Relaxed structures: TaAg2Al3

In TaAg2Al3, every Al atom was replaced by Cu or Ga. Each began in the structure of TaAg2Al3, and the atoms and the lattice relaxed within its symmetry.

TaAg2Al3 (P4mm), relaxed in SOGGA11 (VASP):
{"group": "P4mm", "cell": {"a": 2.848, "c": 12.86}, "sites": [["Ag", "1a", 0, 0, 0.329], ["Ag", "1b", 0.5, 0.5, 0.8311], ["Al", "1a", 0, 0, 0.6648], ["Al", "1a", 0, 0, 0.999], ["Al", "1b", 0.5, 0.5, 0.1687], ["Ta", "1b", 0.5, 0.5, 0.5075]]}

TaAg2Al3 (P4mm), relaxed in HSE06 (our DFT code):
{"group": "P4mm", "cell": {"a": 2.828, "c": 12.53}, "sites": [["Ag", "1a", 0, 0, 0.3263], ["Ag", "1b", 0.5, 0.5, 0.834], ["Al", "1a", 0, 0, 0.0044], ["Al", "1a", 0, 0, 0.6652], ["Al", "1b", 0.5, 0.5, 0.1635], ["Ta", "1b", 0.5, 0.5, 0.5066]]}

TaAg2Al3 (P4mm), relaxed in optB88-vdW (CP2K):
{"group": "P4mm", "cell": {"a": 2.837, "c": 12.85}, "sites": [["Ag", "1a", 0, 0, 0.3305], ["Ag", "1b", 0.5, 0.5, 0.8305], ["Al", "1a", 0, 0, 0.0003], ["Al", "1a", 0, 0, 0.6635], ["Al", "1b", 0.5, 0.5, 0.1677], ["Ta", "1b", 0.5, 0.5, 0.5075]]}

TaAg2Cu3 (P4mm), relaxed in PBEsol (our DFT code):
{"group": "P4mm", "cell": {"a": 2.783, "c": 10.98}, "sites": [["Ag", "1a", 0, 0, 0.3111], ["Ag", "1b", 0.5, 0.5, 0.8447], ["Cu", "1a", 0, 0, 0.0105], ["Cu", "1a", 0, 0, 0.678], ["Cu", "1b", 0.5, 0.5, 0.1446], ["Ta", "1b", 0.5, 0.5, 0.5111]]}

TaAg2Cu3 (P4mm), relaxed in HSE06 (our DFT code):
{"group": "P4mm", "cell": {"a": 2.822, "c": 11.187}, "sites": [["Ag", "1a", 0, 0, 0.3129], ["Ag", "1b", 0.5, 0.5, 0.8434], ["Cu", "1a", 0, 0, 0.0098], ["Cu", "1a", 0, 0, 0.6766], ["Cu", "1b", 0.5, 0.5, 0.1459], ["Ta", "1b", 0.5, 0.5, 0.5114]]}

TaAg2Cu3 (P4mm), relaxed in optB88-vdW (CP2K):
{"group": "P4mm", "cell": {"a": 2.837, "c": 11.353}, "sites": [["Ag", "1a", 0, 0, 0.3141], ["Ag", "1b", 0.5, 0.5, 0.8432], ["Cu", "1a", 0, 0, 0.0107], ["Cu", "1a", 0, 0, 0.6746], ["Cu", "1b", 0.5, 0.5, 0.1459], ["Ta", "1b", 0.5, 0.5, 0.5114]]}

TaAg2Ga3 (P4mm), unstable to distortion according to a learned potential, relaxed in PBEsol (our DFT code):
{"group": "P4mm", "cell": {"a": 2.807, "c": 12.693}, "sites": [["Ag", "1a", 0, 0, 0.3351], ["Ag", "1b", 0.5, 0.5, 0.8235], ["Ga", "1a", 0, 0, 0.6638], ["Ga", "1a", 0, 0, 0.9985], ["Ga", "1b", 0.5, 0.5, 0.1726], ["Ta", "1b", 0.5, 0.5, 0.5065]]}

TaAg2Ga3 (P4mm), unstable to distortion according to a learned potential, relaxed in SOGGA11 (VASP):
{"group": "P4mm", "cell": {"a": 2.865, "c": 13.247}, "sites": [["Ag", "1a", 0, 0, 0.3377], ["Ag", "1b", 0.5, 0.5, 0.8212], ["Ga", "1a", 0, 0, 0.002], ["Ga", "1a", 0, 0, 0.66], ["Ga", "1b", 0.5, 0.5, 0.1732], ["Ta", "1b", 0.5, 0.5, 0.5059]]}

TaAg2Ga3 (P4mm), unstable to distortion according to a learned potential, relaxed in HSE06 (our DFT code):
{"group": "P4mm", "cell": {"a": 2.839, "c": 12.842}, "sites": [["Ag", "1a", 0, 0, 0.3319], ["Ag", "1b", 0.5, 0.5, 0.8236], ["Ga", "1a", 0, 0, 0.0083], ["Ga", "1a", 0, 0, 0.6605], ["Ga", "1b", 0.5, 0.5, 0.1705], ["Ta", "1b", 0.5, 0.5, 0.5051]]}

TaAg2Ga3 (P4mm), unstable to distortion according to a learned potential, relaxed in optB88-vdW (CP2K):
{"group": "P4mm", "cell": {"a": 2.862, "c": 13.216}, "sites": [["Ag", "1a", 0, 0, 0.3401], ["Ag", "1b", 0.5, 0.5, 0.821], ["Ga", "1a", 0, 0, 0.6599], ["Ga", "1a", 0, 0, 0.9995], ["Ga", "1b", 0.5, 0.5, 0.1719], ["Ta", "1b", 0.5, 0.5, 0.5076]]}

TaAg2Ga3 (P4mm), held on the lattice of TaAg2Al3, relaxed in r2SCAN (our DFT code):
{"group": "P4mm", "cell": {"a": 2.808, "c": 12.564}, "sites": [["Ag", "1a", 0, 0, 0.3323], ["Ag", "1b", 0.5, 0.5, 0.8252], ["Ga", "1a", 0, 0, 0.0012], ["Ga", "1a", 0, 0, 0.6643], ["Ga", "1b", 0.5, 0.5, 0.1707], ["Ta", "1b", 0.5, 0.5, 0.5063]]}

TaAg2Ga3 (P4mm), held on the lattice of TaAg2Al3, relaxed in PBEsol (our DFT code):
{"group": "P4mm", "cell": {"a": 2.806, "c": 12.427}, "sites": [["Ag", "1a", 0, 0, 0.3333], ["Ag", "1b", 0.5, 0.5, 0.8252], ["Ga", "1a", 0, 0, 0.6652], ["Ga", "1a", 0, 0, 0.9987], ["Ga", "1b", 0.5, 0.5, 0.1714], ["Ta", "1b", 0.5, 0.5, 0.5062]]}

TaAg2Ga3 (P4mm), held on the lattice of TaAg2Al3, relaxed in HSE06 (our DFT code):
{"group": "P4mm", "cell": {"a": 2.829, "c": 12.52}, "sites": [["Ag", "1a", 0, 0, 0.3295], ["Ag", "1b", 0.5, 0.5, 0.8267], ["Ga", "1a", 0, 0, 0.0075], ["Ga", "1a", 0, 0, 0.6628], ["Ga", "1b", 0.5, 0.5, 0.1686], ["Ta", "1b", 0.5, 0.5, 0.5049]]}
